Relaxed structures: SrZn2F6

Films of SrZn2F6 with (010) faces were cut to different thicknesses. Each has the bulk's composition, and bare surfaces. Indices refer to the conventional cell of the ordered crystal (C2/m). The in-plane lattice was held at the bulk's, and all atoms relaxed.

SrZn2F6 (C2/m), relaxed in HSE06 (our DFT code):
{"group": "C2/m", "cell": {"a": 10.304, "b": 4.016, "c": 7.419, "beta": 119.16}, "sites": [["F", "4i", 0.0177, 0, 0.6844], ["F", "4i", 0.1566, 0.5, 0.1245], ["F", "4i", 0.2142, 0.5, 0.5829], ["Sr", "2a", 0, 0, 0], ["Zn", "4i", 0.1725, 0, 0.5937]]}

SrZn2F6 (C2/m), relaxed in r2SCAN+SOC (our DFT code):
{"group": "C2/m", "cell": {"a": 10.189, "b": 4.01, "c": 7.388, "beta": 119.25}, "sites": [["F", "4i", 0.0175, 0, 0.6843], ["F", "4i", 0.1578, 0.5, 0.123], ["F", "4i", 0.2146, 0.5, 0.5846], ["Sr", "2a", 0, 0, 0], ["Zn", "4i", 0.1731, 0, 0.5931]]}

SrZn2F6 (C2/m), relaxed in LDA (SIESTA):
{"group": "C2/m", "cell": {"a": 10.111, "b": 3.946, "c": 7.244, "beta": 120.6}, "sites": [["F", "4i", 0.0185, 0, 0.6857], ["F", "4i", 0.1576, 0.5, 0.1082], ["F", "4i", 0.2249, 0.5, 0.5951], ["Sr", "2a", 0, 0, 0], ["Zn", "4i", 0.1746, 0, 0.5976]]}

The (010) surface of SrZn2F6 (C2/m), 4.0 Å film, relaxed in HSE06 (our DFT code):
18
Lattice="9.3133 -0.0381 0 -1.8773 7.1859 0 0 0 15.0059" pbc="T T F"
F 7.703 -0.001 6.021
F -0.267 7.148 6.021
F 6.167 2.674 6.529
F 1.269 4.474 6.529
Zn 6.045 0.662 6.655
F 4.078 1.148 6.687
F 3.358 6 6.687
Zn 1.391 6.486 6.655
Sr 3.718 3.574 7.302
Sr 0 0 7.704
F -0.36 2.426 8.318
F 7.796 4.722 8.318
Zn 6.986 2.874 8.351
Zn 0.45 4.274 8.351
F 6.864 0.862 8.477
F 0.572 6.286 8.477
F 5.329 3.536 8.985
F 2.107 3.611 8.985

The (010) surface of SrZn2F6 (C2/m), 4.0 Å film, relaxed in PBEsol (our DFT code):
18
Lattice="9.181 -0.0001 0 -1.8211 7.1446 0 0 0 15.0059" pbc="T T F"
F 7.595 0.079 5.966
F -0.235 7.065 5.966
F 6.053 2.72 6.542
F 1.307 4.425 6.542
Zn 5.953 0.704 6.651
F 4.001 1.165 6.706
F 3.359 5.98 6.706
Zn 1.407 6.441 6.651
Sr 3.68 3.572 7.342
Sr 0 0 7.664
F -0.321 2.408 8.3
F 7.681 4.737 8.3
Zn 6.908 2.868 8.355
Zn 0.452 4.276 8.355
F 6.808 0.853 8.464
F 0.552 6.292 8.464
F 5.266 3.493 9.04
F 2.094 3.651 9.04

The (010) surface of SrZn2F6 (C2/m), 4.0 Å film, relaxed in r2SCAN (our DFT code):
18
Lattice="9.2097 -0.0664 0 -1.8784 7.1454 0 0 0 15.0059" pbc="T T F"
F 7.626 0.024 5.99
F -0.295 7.055 5.99
F 6.09 2.669 6.542
F 1.241 4.41 6.542
Zn 5.974 0.662 6.634
Zn 1.358 6.417 6.634
F 4.019 1.128 6.671
F 3.313 5.951 6.671
Sr 3.666 3.539 7.295
Sr 0 0 7.711
F -0.353 2.412 8.335
F 7.684 4.667 8.335
Zn 6.902 2.811 8.372
Zn 0.43 4.268 8.372
F 6.786 0.804 8.464
F 0.546 6.275 8.464
F 5.249 3.449 9.015
F 2.082 3.629 9.015

The (010) surface of SrZn2F6 (C2/m), 4.0 Å film, relaxed in r2SCAN+SOC (our DFT code):
18
Lattice="9.2147 -0.0679 0 -1.8806 7.1451 0 0 0 15.0059" pbc="T T F"
F 7.632 0.015 5.999
F -0.297 7.062 5.999
F 6.097 2.665 6.539
F 1.237 4.413 6.539
Zn 5.978 0.658 6.636
Zn 1.356 6.419 6.636
F 4.023 1.127 6.67
F 3.311 5.95 6.67
Sr 3.667 3.539 7.286
Sr 0 0 7.72
F -0.356 2.412 8.336
F 7.69 4.666 8.336
Zn 6.903 2.812 8.37
Zn 0.431 4.265 8.37
F 6.785 0.806 8.467
F 0.549 6.271 8.467
F 5.25 3.456 9.007
F 2.084 3.621 9.007

The (010) surface of SrZn2F6 (C2/m), 4.0 Å film, relaxed in LDA (SIESTA):
18
Lattice="8.9541 0.0487 0 -1.7385 7.0323 0 0 0 15.0059" pbc="T T F"
F 7.447 0.053 6.006
F -0.232 7.028 6.006
F 5.932 2.714 6.542
F 1.283 4.367 6.542
Zn 5.826 0.717 6.646
Zn 1.389 6.364 6.646
F 3.901 1.177 6.664
F 3.314 5.904 6.664
Sr 3.608 3.54 7.254
Sr 0 0 7.752
F -0.293 2.364 8.342
F 7.509 4.717 8.342
Zn 6.736 2.872 8.36
Zn 0.48 4.209 8.36
F 6.629 0.875 8.464
F 0.586 6.206 8.464
F 2.101 3.545 9
F 5.115 3.536 9

The (010) surface of SrZn2F6 (C2/m), 6.0 Å film, relaxed in HSE06 (our DFT code):
27
Lattice="9.3133 -0.0381 0 -1.8773 7.1859 0 0 0 17.0118" pbc="T T F"
F 4.125 1.164 6.054
F 3.311 5.984 6.054
Zn 5.99 0.713 6.584
F 6.223 2.77 6.608
Sr 3.718 3.574 6.599
F 1.213 4.378 6.608
Zn 1.446 6.435 6.584
F 7.702 0.008 6.688
F -0.266 7.139 6.688
Sr 0 0 8.506
F 5.67 1.091 8.506
F -0.615 2.385 8.506
F 2.432 2.949 8.506
Zn 6.811 3.18 8.506
Zn 0.625 3.968 8.506
F 5.004 4.199 8.506
F 8.051 4.762 8.506
F 1.766 6.057 8.506
F 7.702 0.008 10.324
F -0.266 7.139 10.324
Zn 5.99 0.713 10.427
F 6.223 2.77 10.404
Sr 3.718 3.574 10.412
F 1.213 4.378 10.404
Zn 1.446 6.435 10.427
F 4.125 1.164 10.957
F 3.311 5.984 10.957

The (010) surface of SrZn2F6 (C2/m), 6.0 Å film, relaxed in PBEsol (our DFT code):
27
Lattice="9.181 -0.0001 0 -1.8211 7.1446 0 0 0 17.0118" pbc="T T F"
F 4.056 1.183 6.043
F 3.303 5.961 6.043
Zn 5.896 0.748 6.591
F 6.14 2.803 6.597
Sr 3.68 3.572 6.614
F 1.22 4.341 6.597
Zn 1.464 6.396 6.591
F 7.596 0.045 6.698
F -0.236 7.099 6.698
Sr 0 0 8.506
F 5.542 1.165 8.506
F -0.593 2.366 8.506
F 2.416 2.91 8.506
Zn 6.717 3.181 8.506
Zn 0.642 3.964 8.506
F 4.944 4.234 8.506
F 7.953 4.778 8.506
F 1.817 5.979 8.506
F 7.596 0.045 10.313
F -0.236 7.099 10.313
Zn 5.896 0.748 10.421
F 6.14 2.803 10.415
Sr 3.68 3.572 10.398
F 1.22 4.341 10.415
Zn 1.464 6.396 10.421
F 4.056 1.183 10.969
F 3.303 5.961 10.969

The (010) surface of SrZn2F6 (C2/m), 6.0 Å film, relaxed in r2SCAN (our DFT code):
27
Lattice="9.2097 -0.0664 0 -1.8784 7.1454 0 0 0 17.0118" pbc="T T F"
F 4.061 1.139 6.057
F 3.27 5.94 6.057
Zn 5.915 0.703 6.589
F 6.148 2.748 6.598
Sr 3.666 3.539 6.598
F 1.184 4.331 6.598
Zn 1.417 6.376 6.589
F 7.616 -0.004 6.69
F -0.284 7.083 6.69
Sr 0 0 8.506
F 5.57 1.105 8.506
F 8.58 2.301 8.506
F 2.38 2.89 8.506
Zn 6.718 3.129 8.506
Zn 0.613 3.95 8.506
F 4.952 4.189 8.506
F -1.248 4.778 8.506
F 1.762 5.974 8.506
F 7.616 -0.004 10.321
F -0.284 7.083 10.321
Zn 5.915 0.703 10.422
F 6.148 2.748 10.413
Sr 3.666 3.539 10.414
F 1.184 4.331 10.413
Zn 1.417 6.376 10.422
F 4.061 1.139 10.955
F 3.27 5.94 10.955

The (010) surface of SrZn2F6 (C2/m), 6.0 Å film, relaxed in r2SCAN+SOC (our DFT code):
27
Lattice="9.2147 -0.0679 0 -1.8806 7.1451 0 0 0 17.0118" pbc="T T F"
F 4.064 1.138 6.057
F 3.27 5.939 6.057
Zn 5.917 0.702 6.591
F 6.151 2.747 6.599
Sr 3.667 3.539 6.598
F 1.183 4.33 6.599
Zn 1.417 6.375 6.591
F 7.619 -0.006 6.692
F -0.285 7.083 6.692
Sr 0 0 8.506
F 5.571 1.104 8.506
F 8.583 2.299 8.506
F 2.38 2.89 8.506
Zn 6.721 3.128 8.506
Zn 0.613 3.949 8.506
F 4.954 4.187 8.506
F -1.249 4.778 8.506
F 1.763 5.973 8.506
F 7.619 -0.006 10.32
F -0.285 7.083 10.32
Zn 5.917 0.702 10.421
F 6.151 2.747 10.413
Sr 3.667 3.539 10.413
F 1.183 4.33 10.413
Zn 1.417 6.375 10.421
F 4.064 1.138 10.954
F 3.27 5.939 10.954

The (010) surface of SrZn2F6 (C2/m), 6.0 Å film, relaxed in LDA (SIESTA):
27
Lattice="8.9541 0.0487 0 -1.7385 7.0323 0 0 0 17.0118" pbc="T T F"
F 3.932 1.182 6.063
F 3.284 5.899 6.063
Zn 5.75 0.756 6.638
F 6.002 2.786 6.612
Sr 3.608 3.54 6.639
F 1.214 4.295 6.612
Zn 1.466 6.325 6.638
F 1.532 0.014 6.725
F 5.684 7.067 6.725
Sr 0 0 8.506
F 5.289 1.252 8.506
F 8.37 2.368 8.506
F 2.367 2.808 8.506
Zn 6.551 3.184 8.506
Zn 0.664 3.897 8.506
F 4.848 4.273 8.506
F -1.154 4.713 8.506
F 1.927 5.829 8.506
F 1.532 0.014 10.287
F 5.684 7.067 10.287
Zn 5.75 0.756 10.373
F 6.002 2.786 10.399
Sr 3.608 3.54 10.372
F 1.214 4.295 10.399
Zn 1.466 6.325 10.373
F 3.932 1.182 10.949
F 3.284 5.899 10.949

The (010) surface of SrZn2F6 (C2/m), 8.0 Å film, relaxed in HSE06 (our DFT code):
36
Lattice="9.3133 -0.0381 0 -1.8773 7.1859 0 0 0 19.0176" pbc="T T F"
F 7.728 0.092 6.324
F 4.082 1.154 6.301
F 3.354 5.994 6.301
F -0.292 7.056 6.324
Zn 6.002 0.736 6.575
F 6.144 2.778 6.621
F 1.292 4.37 6.621
Zn 1.434 6.411 6.575
Sr 3.718 3.574 6.907
Sr 0 0 8.094
F -0.517 2.383 8.34
F 7.953 4.765 8.34
Zn 6.878 3.072 8.501
Zn 0.558 4.076 8.501
F 6.157 0.97 8.554
F 1.279 6.177 8.554
F 2.351 3.231 8.824
F 5.085 3.917 8.824
F 1.367 0.343 10.194
F 6.069 6.805 10.194
Zn 6.154 0.464 10.516
F 6.874 2.565 10.464
F 0.562 4.582 10.464
Zn 1.282 6.684 10.516
F 4.235 1.191 10.677
F 3.201 5.957 10.677
Sr 3.718 3.574 10.924
Sr 0 0 12.111
F 6.887 0.758 12.397
Zn 7.03 2.799 12.442
Zn 0.406 4.348 12.442
F 0.549 6.39 12.397
F -0.364 2.42 12.716
F 5.303 3.444 12.694
F 2.133 3.704 12.694
F 7.8 4.728 12.716

The (010) surface of SrZn2F6 (C2/m), 8.0 Å film, relaxed in PBEsol (our DFT code):
36
Lattice="9.181 -0.0001 0 -1.8211 7.1446 0 0 0 19.0176" pbc="T T F"
F 7.639 0.123 6.316
F 4.017 1.175 6.298
F 3.343 5.97 6.298
F -0.279 7.021 6.316
Zn 5.921 0.762 6.572
F 6.068 2.802 6.612
F 1.292 4.342 6.612
Zn 1.439 6.382 6.572
Sr 3.68 3.572 6.912
Sr 0 0 8.11
F -0.486 2.366 8.347
F 7.846 4.779 8.347
Zn 6.791 3.071 8.499
Zn 0.569 4.074 8.499
F 6.091 0.996 8.55
F 1.269 6.149 8.55
F 2.339 3.207 8.824
F 5.02 3.937 8.824
F 1.341 0.365 10.194
F 6.019 6.78 10.194
Zn 6.07 0.501 10.519
F 6.77 2.576 10.467
F 0.59 4.568 10.467
Zn 1.29 6.643 10.519
F 4.166 1.206 10.671
F 3.194 5.938 10.671
Sr 3.68 3.572 10.908
Sr 0 0 12.106
F 6.793 0.77 12.406
Zn 6.94 2.81 12.446
Zn 0.42 4.335 12.446
F 0.567 6.375 12.406
F -0.337 2.397 12.72
F 5.222 3.449 12.702
F 2.138 3.696 12.702
F 7.697 4.747 12.72

The (010) surface of SrZn2F6 (C2/m), 8.0 Å film, relaxed in r2SCAN (our DFT code):
36
Lattice="9.2097 -0.0664 0 -1.8784 7.1454 0 0 0 19.0176" pbc="T T F"
F 7.657 0.088 6.306
F 4.024 1.132 6.306
F 3.307 5.947 6.306
F -0.326 6.991 6.306
Zn 5.938 0.723 6.57
F 6.08 2.753 6.619
F 1.251 4.326 6.619
Zn 1.394 6.356 6.57
Sr 3.666 3.539 6.895
Sr 0 0 8.107
F -0.521 2.366 8.359
F 7.852 4.713 8.359
F 6.096 0.941 8.547
Zn 6.789 3.019 8.507
Zn 0.542 4.06 8.507
F 1.235 6.138 8.547
F 2.308 3.185 8.821
F 5.024 3.894 8.821
F 1.358 0.355 10.196
F 5.973 6.724 10.196
Zn 6.086 0.454 10.511
F 6.779 2.532 10.471
F 0.552 4.547 10.471
Zn 1.245 6.625 10.511
F 4.186 1.174 10.659
F 3.145 5.905 10.659
Sr 3.666 3.539 10.91
Sr 0 0 12.123
F 6.795 0.72 12.399
Zn 6.938 2.75 12.448
Zn 0.393 4.329 12.448
F 0.536 6.359 12.399
F -0.358 2.408 12.711
F 5.218 3.385 12.711
F 2.113 3.694 12.711
F 7.69 4.671 12.711

The (010) surface of SrZn2F6 (C2/m), 8.0 Å film, relaxed in r2SCAN+SOC (our DFT code):
36
Lattice="9.2147 -0.0679 0 -1.8806 7.1451 0 0 0 19.0176" pbc="T T F"
F 7.66 0.087 6.307
F 4.026 1.131 6.307
F 3.308 5.946 6.307
F -0.326 6.99 6.307
Zn 5.94 0.722 6.571
F 6.082 2.753 6.62
F 1.252 4.324 6.62
Zn 1.394 6.355 6.571
Sr 3.667 3.539 6.897
Sr 0 0 8.106
F -0.522 2.366 8.36
F 7.856 4.712 8.36
F 6.098 0.94 8.548
Zn 6.792 3.018 8.508
Zn 0.542 4.059 8.508
F 1.236 6.137 8.548
F 2.308 3.185 8.823
F 5.026 3.892 8.823
F 1.359 0.354 10.195
F 5.975 6.723 10.195
Zn 6.089 0.453 10.51
F 6.784 2.53 10.47
F 0.551 4.547 10.47
Zn 1.245 6.624 10.51
F 4.189 1.173 10.658
F 3.145 5.904 10.658
Sr 3.667 3.539 10.912
Sr 0 0 12.121
F 6.799 0.718 12.398
Zn 6.942 2.748 12.447
Zn 0.393 4.329 12.447
F 0.535 6.359 12.398
F -0.359 2.408 12.71
F 5.222 3.384 12.711
F 2.112 3.693 12.711
F 7.693 4.669 12.71

The (010) surface of SrZn2F6 (C2/m), 8.0 Å film, relaxed in LDA (SIESTA):
36
Lattice="8.9541 0.0487 0 -1.7385 7.0323 0 0 0 19.0176" pbc="T T F"
F 7.492 0.119 6.312
F 3.909 1.179 6.338
F 3.307 5.902 6.338
F -0.276 6.962 6.312
Zn 5.8 0.766 6.596
F 5.942 2.788 6.643
F 1.274 4.293 6.643
Zn 1.416 6.315 6.596
Sr 3.608 3.54 6.931
Sr 0 0 8.143
F -0.459 2.324 8.411
F 7.674 4.757 8.411
F 6.011 1.013 8.55
Zn 6.626 3.071 8.519
Zn 0.59 4.01 8.519
F 1.204 6.068 8.55
F 2.308 3.095 8.826
F 4.908 3.986 8.826
F 1.3 0.446 10.192
F 5.916 6.635 10.192
Zn 5.936 0.518 10.499
F 6.551 2.577 10.468
F 0.665 4.504 10.468
Zn 1.28 6.563 10.499
F 4.066 1.217 10.606
F 3.149 5.864 10.606
Sr 3.608 3.54 10.875
Sr 0 0 12.086
F 6.62 0.802 12.374
Zn 6.762 2.823 12.421
Zn 0.454 4.258 12.421
F 0.595 6.279 12.374
F -0.301 2.362 12.679
F 5.07 3.47 12.706
F 2.146 3.611 12.706
F 7.517 4.719 12.679
